Relaxed structures from a DFT study of Li on Hf's site in HfO2 (Pca21)

They can include metastable forms and reference structures, such as a clean host or a free molecule. Learned potentials proposed many of the starting structures, and made any amorphous part.

A periodic cell (Hf31LiO64, charge -1), relaxed in r2SCAN:
96
Lattice="10.4923 0 0 5.2462 -10.0601 0 5.2462 0 -10.1175" pbc="T T T"
Hf 13.286 -6.113 -10.074
Hf 10.643 -3.841 -10.09
Hf 15.888 -3.819 -10.077
Hf 13.295 -1.134 -10.101
Hf 18.396 -6.152 -9.998
Li 10.715 -9.015 -9.729
O 14.525 -9.875 -8.882
O 11.858 -0.188 -8.879
O 19.692 -9.915 -8.831
O 11.884 -5.216 -8.824
O 17.113 -5.195 -8.794
O 9.248 -4.82 -8.838
O 14.51 -4.849 -8.829
O 6.68 -0.228 -8.796
O 16.467 -7.849 -8.356
O 8.602 -7.2 -8.348
O 13.817 -7.216 -8.336
O 5.941 -2.854 -8.278
O 11.196 -2.862 -8.308
O 8.58 -2.176 -8.293
O 13.824 -2.216 -8.293
O 11.217 -7.885 -8.016
Hf 12.893 -8.889 -7.575
Hf 18.229 -8.923 -7.647
Hf 15.542 -6.219 -7.55
Hf 10.301 -1.173 -7.608
Hf 5.073 -1.114 -7.626
Hf 10.313 -6.218 -7.539
Hf 7.696 -3.818 -7.539
Hf 12.928 -3.848 -7.54
O 14.34 -9.887 -6.353
O 11.731 -0.209 -6.377
O 9.092 -9.856 -6.311
O 6.422 -5.212 -6.293
O 11.683 -5.224 -6.266
O 9.044 -4.853 -6.287
O 14.299 -4.856 -6.294
O 6.454 -0.197 -6.289
O 7.174 -7.883 -5.862
O 15.024 -7.212 -5.79
O 7.163 -2.852 -5.75
O 12.399 -2.865 -5.754
O 4.534 -2.172 -5.785
O 9.793 -2.187 -5.788
O 9.784 -7.185 -5.711
O 12.465 -7.932 -5.634
Hf 15.929 -8.913 -5.123
Hf 8.054 -1.158 -5.052
Hf 13.305 -1.187 -5.074
Hf 10.672 -8.881 -5.045
Hf 8.027 -6.241 -5.032
Hf 13.292 -6.214 -4.99
Hf 5.405 -3.834 -5.05
Hf 10.652 -3.847 -5
O 11.892 -0.197 -3.866
O 9.269 -9.889 -3.79
O 14.547 -9.858 -3.838
O 6.677 -5.2 -3.774
O 9.288 -4.86 -3.762
O 14.551 -4.83 -3.763
O 6.658 -0.204 -3.779
O 11.925 -5.231 -3.732
O 6.025 -7.87 -3.414
O 3.317 -2.194 -3.251
O 8.603 -2.191 -3.291
O 11.187 -7.888 -3.21
O 8.567 -7.232 -3.232
O 13.904 -7.212 -3.181
O 11.209 -2.876 -3.192
O 5.949 -2.839 -3.248
Hf 7.642 -8.973 -2.573
Hf 5.196 -6.218 -2.574
Hf 12.96 -8.9 -2.537
Hf 10.286 -6.221 -2.511
Hf 12.947 -3.871 -2.471
Hf 7.698 -3.809 -2.509
Hf 5.063 -1.17 -2.516
Hf 10.321 -1.125 -2.475
O 14.185 -10.022 -1.384
O 9.054 -9.824 -1.254
O 6.452 -5.124 -1.26
O 1.325 -0.294 -1.346
O 6.381 -0.146 -1.262
O 11.634 -5.233 -1.204
O 3.827 -5.102 -1.228
O 9.054 -4.812 -1.234
O 6.912 -7.691 -0.859
O 5.42 -7.467 -0.84
O 4.489 -2.214 -0.757
O 12.492 -7.867 -0.71
O 9.676 -7.222 -0.717
O 7.144 -2.813 -0.717
O 9.8 -2.177 -0.701
O 1.952 -2.936 -0.649
Hf 10.637 -8.888 -0.004
Hf 2.726 -1.126 -0.003

A periodic cell (Hf63LiO128, charge -3), relaxed in r2SCAN:
192
Lattice="0 10.0601 10.1175 0 10.0601 -10.1175 -10.4923 10.0601 0" pbc="T T T"
O -3.848 14.915 -8.851
O -6.458 15.274 -8.861
O -1.307 10.232 -8.84
O -9.052 19.861 -8.788
O -1.94 12.947 -8.266
O -7.148 17.925 -8.286
Hf -0.171 8.955 -7.651
Hf -2.772 11.208 -7.627
Hf -5.414 13.918 -7.595
Hf -8.055 16.276 -7.579
O -1.4 10.269 -6.316
O -4.045 14.904 -6.324
O -6.667 15.273 -6.326
O -9.293 19.926 -6.294
O -0.705 7.892 -5.77
O -3.315 12.229 -5.765
O -5.94 12.912 -5.791
O -8.57 17.26 -5.764
O -3.337 17.27 -5.786
O -5.955 17.951 -5.767
O -0.698 12.952 -5.712
O -8.538 22.265 -5.677
Hf -2.428 8.886 -5.067
Hf -5.062 11.235 -5.06
Hf -5.074 16.268 -5.057
Hf -7.708 18.956 -5.061
Hf -10.311 21.307 -5.057
Hf -7.694 13.911 -5.044
Hf -2.456 13.915 -5.048
Hf -10.328 16.268 -5.043
O -1.206 5.205 -3.786
O -3.816 9.876 -3.804
O -6.434 10.224 -3.812
O -1.202 10.254 -3.793
O -9.043 14.93 -3.804
O -3.825 14.915 -3.793
O -6.44 15.284 -3.795
O -1.2 15.273 -3.784
O -9.08 19.934 -3.782
O -3.836 19.928 -3.799
O -6.462 20.316 -3.795
O -9.075 24.97 -3.779
O -7.137 12.905 -3.276
O -1.91 17.916 -3.298
O -1.919 7.893 -3.245
O -4.533 12.234 -3.25
O -1.927 12.925 -3.227
O -9.795 17.275 -3.245
O -4.549 17.271 -3.249
O -7.177 17.954 -3.247
O -9.804 22.29 -3.214
O -7.176 22.992 -3.225
Hf -0.195 3.795 -2.45
Hf -2.797 6.204 -2.53
Hf -5.422 8.894 -2.524
Hf -0.175 8.893 -2.527
Hf -8.098 11.24 -2.464
Hf -2.795 11.233 -2.533
Hf -5.427 13.911 -2.526
Hf -0.178 13.924 -2.519
Hf -8.048 16.263 -2.526
Hf -2.794 16.281 -2.52
Hf -5.433 18.949 -2.528
Hf -8.052 21.303 -2.527
O -1.546 20.163 -1.376
O -1.433 5.29 -1.254
O -4.024 9.872 -1.274
O -6.607 10.292 -1.268
O -1.418 10.258 -1.269
O -9.304 14.948 -1.273
O -4.044 14.905 -1.265
O -6.673 15.275 -1.27
O -1.427 15.272 -1.263
O -9.298 19.943 -1.268
O -4.113 19.952 -1.268
O -6.696 20.304 -1.268
O -9.294 24.952 -1.255
O -8.54 12.308 -0.81
O -0.769 2.922 -0.746
O -3.343 7.221 -0.727
O -5.963 7.891 -0.735
O -0.705 7.911 -0.709
O -3.321 12.23 -0.72
O -5.912 12.945 -0.704
O -0.71 12.921 -0.711
O -8.59 17.281 -0.722
O -3.343 17.271 -0.728
O -5.968 17.942 -0.719
O -0.701 17.92 -0.708
O -8.579 22.295 -0.709
O -3.36 22.287 -0.718
O -5.966 22.981 -0.725
O -8.551 27.27 -0.664
Hf -2.41 3.827 0.001
Hf -5.081 6.215 0.003
Hf -7.745 8.936 -0.011
Hf -2.457 8.892 -0.003
Hf -5.079 11.235 -0.006
Hf -7.722 13.888 -0.003
Hf -2.458 13.918 0.001
Hf -10.339 16.265 0.002
Hf -5.076 16.264 0.001
Hf -7.711 18.945 0.001
Hf -2.44 18.977 0.012
Hf -10.327 21.298 -0.002
Hf -5.096 21.3 0.003
Hf -7.701 23.987 0.001
Hf -10.316 26.33 0.026
Li -10.385 11.45 0.228
O -6.454 10.244 1.25
O -9.09 19.934 1.249
O -1.218 5.236 1.27
O -3.834 9.879 1.257
O -1.215 10.252 1.253
O -9.085 14.909 1.264
O -3.833 14.903 1.261
O -6.45 15.298 1.276
O -1.211 15.259 1.266
O -3.886 19.915 1.252
O -6.479 20.311 1.261
O -9.076 24.946 1.278
O -4.538 7.216 1.802
O -1.925 7.889 1.802
O -4.544 12.238 1.815
O -7.156 12.913 1.8
O -1.925 12.911 1.805
O -9.787 17.27 1.811
O -4.548 17.26 1.816
O -7.174 17.95 1.81
O -1.905 17.913 1.81
O -9.795 22.292 1.803
O -4.544 22.289 1.807
O -7.161 22.973 1.797
O -9.801 27.307 1.832
O -9.766 12.255 2.038
Hf -2.801 6.196 2.525
Hf -5.441 8.889 2.528
Hf -0.182 8.888 2.52
Hf -8.098 11.227 2.513
Hf -2.808 11.235 2.532
Hf -5.435 13.917 2.529
Hf -0.175 13.916 2.536
Hf -8.049 16.26 2.534
Hf -2.795 16.267 2.534
Hf -5.425 18.95 2.524
Hf -8.046 21.295 2.519
Hf -0.178 3.847 2.556
O -1.432 5.236 3.813
O -4.048 9.878 3.787
O -6.667 10.245 3.79
O -1.423 10.24 3.771
O -9.286 14.913 3.812
O -4.051 14.905 3.792
O -6.671 15.28 3.796
O -1.425 15.277 3.796
O -9.285 19.937 3.761
O -4.028 19.927 3.782
O -6.661 20.313 3.784
O -9.305 24.965 3.801
O -0.702 7.887 4.318
O -3.335 12.234 4.335
O -5.95 12.927 4.345
O -0.72 12.91 4.317
O -8.576 17.273 4.346
O -3.328 17.264 4.343
O -5.95 17.947 4.331
O -8.573 22.308 4.302
Hf -10.316 21.289 5.044
Hf -2.444 8.883 5.064
Hf -5.083 11.235 5.054
Hf -7.7 13.919 5.078
Hf -2.447 13.914 5.068
Hf -10.322 16.281 5.086
Hf -5.077 16.268 5.06
Hf -7.698 18.963 5.068
O -1.204 10.255 6.286
O -3.832 14.907 6.318
O -6.447 15.28 6.323
O -9.09 19.961 6.268
O -1.941 12.905 6.848
O -9.785 22.317 6.808
O -4.568 12.238 6.856
O -9.79 17.271 6.889
O -4.545 17.271 6.86
O -7.165 17.943 6.861
Hf -0.163 8.94 7.647
Hf -2.8 11.219 7.602
Hf -5.418 13.921 7.593
Hf -8.055 16.284 7.614
O -4.047 14.916 8.843
O -6.664 15.276 8.849
O -9.134 19.78 8.761

A periodic cell (Hf63LiO128, charge -1), relaxed in r2SCAN:
192
Lattice="0 10.0601 10.1175 0 10.0601 -10.1175 -10.4923 10.0601 0" pbc="T T T"
O -1.294 10.212 -8.826
O -3.873 14.945 -8.814
O -6.457 15.279 -8.846
O -9.06 19.883 -8.798
O -1.893 12.93 -8.339
O -7.147 17.93 -8.304
Hf -0.167 8.936 -7.63
Hf -2.754 11.204 -7.628
Hf -5.435 13.918 -7.567
Hf -8.048 16.279 -7.576
O -1.398 10.269 -6.31
O -4.054 14.918 -6.312
O -6.676 15.264 -6.313
O -9.281 19.925 -6.294
O -0.706 7.898 -5.776
O -3.323 12.241 -5.789
O -5.947 12.907 -5.785
O -8.565 17.264 -5.76
O -3.337 17.278 -5.768
O -5.957 17.95 -5.772
O -0.709 12.952 -5.716
O -8.526 22.263 -5.653
Hf -2.431 8.886 -5.058
Hf -5.049 11.234 -5.067
Hf -7.7 13.889 -5.051
Hf -10.324 16.292 -5.065
Hf -7.702 18.968 -5.059
Hf -10.31 21.309 -5.058
Hf -2.464 13.918 -5.039
Hf -5.085 16.273 -5.041
O -1.182 5.237 -3.774
O -3.829 9.874 -3.803
O -6.456 10.238 -3.813
O -1.207 10.248 -3.791
O -9.057 14.912 -3.793
O -3.837 14.913 -3.782
O -6.456 15.28 -3.785
O -1.206 15.272 -3.779
O -9.082 19.935 -3.783
O -3.824 19.929 -3.8
O -6.45 20.329 -3.796
O -9.071 24.97 -3.775
O -4.539 12.235 -3.256
O -7.145 12.898 -3.268
O -9.776 17.277 -3.256
O -1.907 17.919 -3.291
O -1.919 7.873 -3.246
O -1.935 12.919 -3.228
O -4.551 17.273 -3.238
O -7.162 17.976 -3.24
O -9.805 22.291 -3.211
O -7.158 22.996 -3.211
Hf -0.043 3.843 -2.592
Hf -8.075 11.158 -2.584
Hf -2.765 6.179 -2.49
Hf -5.417 8.884 -2.535
Hf -0.176 8.889 -2.535
Hf -2.801 11.233 -2.524
Hf -5.439 13.91 -2.528
Hf -0.183 13.92 -2.512
Hf -8.034 16.301 -2.524
Hf -2.796 16.278 -2.521
Hf -5.417 18.968 -2.523
Hf -8.052 21.305 -2.531
O -1.525 20.171 -1.366
O -4.04 9.863 -1.267
O -1.427 10.231 -1.266
O -6.643 10.315 -1.272
O -9.268 14.997 -1.283
O -6.649 15.313 -1.259
O -1.433 15.273 -1.255
O -9.304 19.937 -1.268
O -4.087 19.988 -1.269
O -6.684 20.32 -1.27
O -9.298 24.956 -1.251
O -1.406 4.959 -1.233
O -4.057 14.891 -1.249
O -8.796 12.443 -0.878
O -10.28 12.649 -0.851
O -0.738 7.825 -0.756
O -3.311 7.175 -0.694
O -5.958 7.918 -0.738
O -3.367 12.243 -0.726
O -6.059 12.902 -0.727
O -0.727 12.909 -0.716
O -8.579 17.294 -0.71
O -3.335 17.276 -0.729
O -0.694 17.926 -0.705
O -5.95 17.965 -0.71
O -8.569 22.297 -0.709
O -3.2 22.319 -0.718
O -5.922 22.989 -0.715
O -8.558 27.294 -0.679
Hf -5.12 6.254 0.015
Hf -7.755 8.946 -0.011
Hf -2.464 8.889 0.002
Hf -5.094 11.233 -0.002
Hf -2.462 13.918 0.009
Hf -7.677 14.013 0.035
Hf -10.324 16.257 0.022
Hf -5.052 16.289 0.001
Hf -7.696 18.959 -0.003
Hf -2.429 18.976 0.015
Hf -10.324 21.299 -0.005
Hf -5.068 21.306 0.005
Hf -7.697 23.986 0.004
Hf -10.317 26.326 0.03
Hf -2.585 3.916 0.12
Li -10.349 11.086 0.315
O -1.211 10.243 1.243
O -9.08 19.935 1.242
O -6.447 20.324 1.249
O -1.247 5.25 1.269
O -3.84 9.886 1.252
O -6.462 10.25 1.25
O -9.092 14.913 1.276
O -3.836 14.906 1.276
O -6.462 15.305 1.267
O -1.207 15.255 1.273
O -3.868 19.929 1.256
O -9.068 24.947 1.279
O -4.537 7.232 1.811
O -1.922 7.904 1.808
O -4.55 12.243 1.813
O -7.164 12.928 1.781
O -1.922 12.907 1.807
O -9.787 17.268 1.802
O -4.54 17.261 1.818
O -1.902 17.904 1.813
O -7.17 17.965 1.827
O -9.791 22.288 1.799
O -4.495 22.338 1.772
O -7.146 22.97 1.795
O -9.794 27.306 1.836
O -9.762 12.246 2.089
Hf -5.444 8.901 2.533
Hf -0.174 8.893 2.516
Hf -8.089 11.239 2.533
Hf -2.805 11.237 2.53
Hf -5.426 13.92 2.546
Hf -0.168 13.913 2.537
Hf -2.787 16.262 2.546
Hf -5.408 18.952 2.52
Hf -8.034 21.29 2.503
Hf -0.175 3.844 2.569
Hf -2.796 6.243 2.569
Hf -8.047 16.278 2.557
O -9.265 19.921 3.748
O -1.436 5.23 3.818
O -4.038 9.884 3.786
O -1.409 10.244 3.763
O -6.655 10.252 3.794
O -9.284 14.914 3.817
O -4.04 14.894 3.819
O -6.661 15.284 3.796
O -1.421 15.27 3.81
O -4.014 19.93 3.779
O -6.642 20.309 3.775
O -9.301 24.966 3.807
O -0.7 7.882 4.312
O -5.942 12.926 4.343
O -0.707 12.915 4.327
O -8.575 17.265 4.344
O -3.323 17.264 4.349
O -5.932 17.943 4.339
O -8.561 22.298 4.265
O -3.313 12.235 4.351
Hf -7.677 18.941 5.036
Hf -10.307 21.278 5.005
Hf -2.431 8.891 5.067
Hf -5.068 11.238 5.061
Hf -7.692 13.923 5.088
Hf -2.427 13.908 5.093
Hf -10.328 16.275 5.095
Hf -5.056 16.265 5.078
O -9.073 19.933 6.246
O -1.183 10.253 6.284
O -6.433 15.279 6.329
O -3.796 14.903 6.357
O -9.7 22.313 6.704
O -4.521 12.255 6.864
O -1.826 12.9 6.902
O -9.787 17.272 6.887
O -4.514 17.254 6.895
O -7.151 17.942 6.853
Hf -2.761 11.221 7.582
Hf -5.411 13.922 7.599
Hf -8.057 16.285 7.613
Hf -0.163 8.931 7.651
O -9.148 19.849 8.757
O -4.075 14.929 8.889
O -6.673 15.285 8.86

A periodic cell (Hf63LiO128, charge +1), relaxed in r2SCAN:
192
Lattice="0 10.0601 10.1175 0 10.0601 -10.1175 -10.4923 10.0601 0" pbc="T T T"
O -6.444 15.276 -8.85
O -1.293 10.213 -8.82
O -3.837 14.925 -8.841
O -9.053 19.906 -8.804
O -1.904 12.973 -8.257
O -7.148 17.943 -8.304
Hf -0.171 8.929 -7.63
Hf -2.75 11.213 -7.624
Hf -5.423 13.916 -7.572
Hf -8.039 16.28 -7.58
O -1.395 10.27 -6.306
O -4.049 14.916 -6.317
O -6.667 15.273 -6.313
O -9.285 19.959 -6.318
O -8.63 22.344 -5.892
O -0.699 7.898 -5.776
O -3.323 12.232 -5.775
O -5.95 12.913 -5.774
O -0.709 12.931 -5.8
O -8.569 17.262 -5.757
O -3.344 17.281 -5.769
O -5.953 17.949 -5.773
Hf -2.432 8.879 -5.06
Hf -5.033 11.237 -5.081
Hf -7.694 13.902 -5.053
Hf -10.323 16.286 -5.065
Hf -7.698 18.945 -5.05
Hf -10.328 21.3 -5.054
Hf -2.469 13.908 -5.04
Hf -5.082 16.267 -5.041
O -1.177 5.219 -3.775
O -3.826 9.87 -3.801
O -6.444 10.225 -3.832
O -1.206 10.242 -3.787
O -9.075 14.892 -3.781
O -3.837 14.901 -3.787
O -6.46 15.259 -3.782
O -1.205 15.257 -3.78
O -9.075 19.942 -3.798
O -3.817 19.926 -3.791
O -6.444 20.307 -3.802
O -9.063 24.978 -3.771
O -1.916 12.903 -3.253
O -1.888 17.916 -3.286
O -9.776 22.313 -3.272
O -7.155 22.966 -3.27
O -1.911 7.867 -3.247
O -4.55 12.229 -3.25
O -7.176 12.892 -3.23
O -9.775 17.254 -3.232
O -4.545 17.263 -3.236
O -7.158 17.949 -3.245
Hf -7.99 11.079 -2.682
Hf -0.083 3.865 -2.576
Hf -2.767 6.178 -2.491
Hf -5.396 8.859 -2.525
Hf -0.178 8.882 -2.53
Hf -2.8 11.23 -2.526
Hf -5.441 13.902 -2.517
Hf -0.169 13.919 -2.509
Hf -8.023 16.278 -2.532
Hf -2.789 16.267 -2.528
Hf -5.41 18.96 -2.519
Hf -8.043 21.298 -2.527
O -4.035 9.867 -1.265
O -1.424 10.236 -1.265
O -6.642 10.297 -1.284
O -4.046 14.879 -1.252
O -6.613 15.339 -1.252
O -1.422 15.279 -1.255
O -9.297 19.928 -1.271
O -4.077 19.982 -1.266
O -1.503 20.184 -1.339
O -6.682 20.312 -1.275
O -1.372 5.059 -1.234
O -9.207 14.837 -1.239
O -9.287 24.967 -1.248
O -3.312 7.185 -0.705
O -0.721 7.848 -0.733
O -5.95 7.906 -0.732
O -3.389 12.257 -0.731
O -6.149 12.879 -0.727
O -0.731 12.903 -0.726
O -8.57 17.244 -0.714
O -3.323 17.271 -0.737
O -5.946 17.973 -0.703
O -0.674 17.953 -0.69
O -8.58 22.303 -0.727
O -3.209 22.309 -0.692
O -5.935 22.98 -0.729
O -8.563 27.329 -0.703
O -0.287 2.719 -0.516
Li -0.043 0.717 -0.067
Hf -5.098 6.223 -0.002
Hf -7.745 8.939 -0.009
Hf -2.461 8.891 0.005
Hf -5.084 11.235 -0.008
Hf -2.455 13.922 0.014
Hf -10.299 16.274 0.015
Hf -5.025 16.301 -0.008
Hf -7.698 18.957 -0.004
Hf -2.44 18.969 0.027
Hf -10.32 21.299 0
Hf -5.072 21.307 0.009
Hf -7.697 23.984 0.009
Hf -10.315 26.33 0.029
Hf -2.5 3.883 0.111
Hf -7.627 14.101 0.103
O -9.513 12.574 0.213
O -9.077 19.949 1.243
O -6.459 20.324 1.242
O -1.224 5.282 1.289
O -3.845 9.885 1.252
O -6.454 10.252 1.255
O -1.217 10.259 1.252
O -3.837 14.904 1.278
O -9.087 14.975 1.325
O -6.46 15.303 1.272
O -1.202 15.258 1.274
O -3.87 19.929 1.256
O -9.064 24.959 1.278
O -9.765 12.378 1.649
O -4.542 7.214 1.805
O -1.935 7.92 1.821
O -4.556 12.242 1.805
O -7.187 12.906 1.768
O -1.921 12.912 1.822
O -9.795 17.303 1.795
O -4.536 17.262 1.81
O -1.903 17.903 1.813
O -7.171 17.972 1.822
O -9.786 22.298 1.812
O -4.505 22.32 1.788
O -7.152 22.977 1.808
O -9.783 27.316 1.83
Hf -5.425 8.881 2.533
Hf -0.18 8.914 2.522
Hf -8.005 11.167 2.523
Hf -2.805 11.236 2.533
Hf -0.166 13.918 2.544
Hf -2.788 16.26 2.546
Hf -5.4 18.96 2.507
Hf -8.037 21.295 2.518
Hf -0.23 3.998 2.609
Hf -2.82 6.257 2.557
Hf -5.417 13.905 2.564
Hf -8.057 16.324 2.588
O -1.443 5.25 3.822
O -4.042 9.887 3.792
O -6.666 10.242 3.785
O -1.407 10.268 3.786
O -4.05 14.886 3.818
O -9.321 14.962 3.843
O -6.685 15.263 3.793
O -1.422 15.267 3.813
O -9.274 19.942 3.754
O -4.006 19.926 3.775
O -6.632 20.31 3.767
O -9.289 24.963 3.809
O -0.703 7.899 4.32
O -5.97 12.896 4.331
O -5.938 17.926 4.316
O -8.562 22.281 4.343
O -3.317 12.242 4.352
O -0.688 12.924 4.374
O -8.588 17.283 4.355
O -3.322 17.254 4.352
Hf -7.658 18.932 5.01
Hf -10.316 21.282 5.042
Hf -2.431 8.892 5.071
Hf -5.056 11.238 5.078
Hf -7.716 13.918 5.067
Hf -2.431 13.909 5.095
Hf -10.341 16.312 5.135
Hf -5.059 16.259 5.077
O -9.069 19.897 6.23
O -1.182 10.252 6.308
O -3.797 14.9 6.348
O -6.437 15.27 6.321
O -7.146 17.95 6.848
O -4.512 12.248 6.868
O -1.832 12.907 6.942
O -4.516 17.243 6.89
O -9.781 17.276 6.908
O -9.714 22.267 6.909
Hf -2.765 11.213 7.6
Hf -5.409 13.918 7.592
Hf -8.039 16.282 7.61
Hf -0.156 8.93 7.653
O -9.157 19.983 8.771
O -4.045 14.908 8.874
O -6.662 15.28 8.856

A periodic cell (Hf63LiO128, charge -2, atomic moments summing to 0.8 μB), relaxed in r2SCAN:
192
Lattice="0 10.0601 10.1175 0 10.0601 -10.1175 -10.4923 10.0601 0" pbc="T T T"
O -6.451 15.272 -8.858
O -1.297 10.233 -8.842
O -3.842 14.924 -8.846
O -9.056 19.872 -8.796
O -1.936 12.958 -8.278
O -7.148 17.926 -8.296
Hf -0.169 8.954 -7.651
Hf -2.762 11.215 -7.632
Hf -5.421 13.915 -7.585
Hf -8.051 16.277 -7.585
O -1.399 10.274 -6.319
O -4.051 14.91 -6.325
O -6.672 15.271 -6.325
O -9.289 19.928 -6.298
O -0.708 7.901 -5.782
O -3.321 12.236 -5.774
O -5.948 12.912 -5.792
O -8.569 17.262 -5.766
O -3.341 17.274 -5.787
O -5.958 17.952 -5.77
O -0.7 12.952 -5.714
O -8.538 22.269 -5.681
Hf -2.434 8.894 -5.072
Hf -5.061 11.234 -5.062
Hf -10.326 16.291 -5.071
Hf -5.082 16.269 -5.053
Hf -7.707 18.962 -5.064
Hf -10.312 21.308 -5.058
Hf -7.695 13.904 -5.049
Hf -2.459 13.918 -5.048
O -1.202 5.222 -3.805
O -3.821 9.879 -3.807
O -6.441 10.231 -3.814
O -1.206 10.253 -3.797
O -9.069 14.913 -3.795
O -3.832 14.916 -3.793
O -6.456 15.287 -3.795
O -1.203 15.277 -3.786
O -9.082 19.933 -3.785
O -3.84 19.921 -3.807
O -6.461 20.315 -3.797
O -9.074 24.971 -3.78
O -1.921 7.889 -3.253
O -4.537 12.237 -3.252
O -7.144 12.907 -3.277
O -9.796 17.27 -3.253
O -4.553 17.271 -3.25
O -1.912 17.922 -3.3
O -1.929 12.926 -3.231
O -7.178 17.952 -3.246
O -9.802 22.29 -3.215
O -7.169 22.991 -3.222
Hf -0.16 3.86 -2.572
Hf -2.799 6.212 -2.52
Hf -5.426 8.901 -2.531
Hf -0.176 8.894 -2.535
Hf -8.104 11.241 -2.468
Hf -2.797 11.237 -2.533
Hf -5.435 13.911 -2.526
Hf -0.18 13.925 -2.521
Hf -8.049 16.272 -2.526
Hf -2.797 16.283 -2.522
Hf -5.43 18.952 -2.528
Hf -8.052 21.302 -2.529
O -1.537 20.172 -1.379
O -1.437 5.206 -1.263
O -4.027 9.87 -1.275
O -6.615 10.297 -1.27
O -1.417 10.252 -1.273
O -9.344 14.92 -1.266
O -4.053 14.907 -1.263
O -6.691 15.272 -1.269
O -1.431 15.273 -1.264
O -9.298 19.936 -1.269
O -4.103 19.978 -1.277
O -6.693 20.304 -1.269
O -9.295 24.953 -1.257
O -0.73 2.794 -0.761
O -8.574 12.318 -0.807
O -3.335 7.21 -0.719
O -5.964 7.9 -0.74
O -0.717 7.888 -0.729
O -3.325 12.231 -0.721
O -5.93 12.937 -0.707
O -0.71 12.919 -0.713
O -8.588 17.269 -0.726
O -3.345 17.279 -0.732
O -5.967 17.944 -0.723
O -0.699 17.923 -0.713
O -8.569 22.293 -0.709
O -3.264 22.31 -0.725
O -5.935 22.979 -0.724
O -8.551 27.274 -0.668
Hf -2.481 3.893 0.038
Hf -5.099 6.234 0.004
Hf -7.748 8.939 -0.014
Hf -2.458 8.896 -0.006
Hf -5.08 11.234 -0.006
Hf -7.72 13.888 0.006
Hf -2.458 13.918 0.002
Hf -10.335 16.27 0.007
Hf -5.076 16.266 0.002
Hf -7.708 18.944 -0.004
Hf -2.432 18.978 0.008
Hf -10.325 21.3 -0.005
Hf -5.088 21.294 0.007
Hf -7.698 23.986 0
Hf -10.316 26.33 0.023
Li -10.331 11.296 0.263
O -6.456 10.246 1.249
O -1.211 10.248 1.247
O -9.083 19.935 1.247
O -3.877 19.922 1.247
O -1.214 5.228 1.256
O -3.834 9.878 1.254
O -9.082 14.911 1.266
O -3.83 14.906 1.263
O -6.448 15.297 1.275
O -1.207 15.259 1.265
O -6.466 20.313 1.25
O -9.07 24.945 1.274
O -4.54 7.218 1.804
O -1.92 7.888 1.798
O -4.542 12.238 1.816
O -7.154 12.914 1.801
O -1.922 12.912 1.809
O -9.785 17.272 1.802
O -4.545 17.263 1.813
O -1.903 17.915 1.804
O -7.17 17.954 1.807
O -9.795 22.29 1.803
O -4.529 22.306 1.787
O -7.156 22.971 1.794
O -9.799 27.307 1.832
O -9.767 12.258 2.033
Hf -2.8 6.216 2.543
Hf -5.443 8.893 2.526
Hf -0.176 8.891 2.518
Hf -8.096 11.23 2.515
Hf -2.806 11.235 2.528
Hf -5.431 13.919 2.53
Hf -0.173 13.916 2.536
Hf -8.044 16.263 2.535
Hf -2.793 16.271 2.531
Hf -5.419 18.95 2.523
Hf -8.044 21.295 2.515
Hf -0.176 3.846 2.565
O -1.433 5.238 3.81
O -4.045 9.882 3.783
O -6.664 10.249 3.789
O -1.416 10.245 3.766
O -9.282 14.916 3.812
O -4.045 14.901 3.8
O -6.666 15.282 3.796
O -1.426 15.28 3.791
O -9.28 19.935 3.759
O -4.024 19.932 3.777
O -6.658 20.314 3.777
O -9.303 24.97 3.8
O -0.703 7.889 4.314
O -3.326 12.232 4.345
O -5.947 12.929 4.347
O -0.719 12.923 4.334
O -8.575 17.277 4.341
O -3.328 17.267 4.341
O -5.948 17.95 4.332
O -8.576 22.309 4.293
Hf -10.315 21.288 5.032
Hf -2.441 8.885 5.058
Hf -5.083 11.235 5.053
Hf -7.698 13.921 5.079
Hf -2.455 13.921 5.06
Hf -10.321 16.283 5.085
Hf -5.075 16.273 5.063
Hf -7.696 18.964 5.065
O -1.21 10.267 6.281
O -3.822 14.91 6.329
O -6.444 15.281 6.323
O -9.093 19.967 6.268
O -9.782 22.327 6.792
O -4.552 12.241 6.858
O -1.914 12.922 6.885
O -9.788 17.274 6.885
O -4.542 17.27 6.869
O -7.165 17.946 6.859
Hf -0.162 8.94 7.642
Hf -2.79 11.208 7.573
Hf -5.416 13.922 7.589
Hf -8.055 16.285 7.613
O -9.143 19.79 8.763
O -4.058 14.92 8.861
O -6.666 15.275 8.85
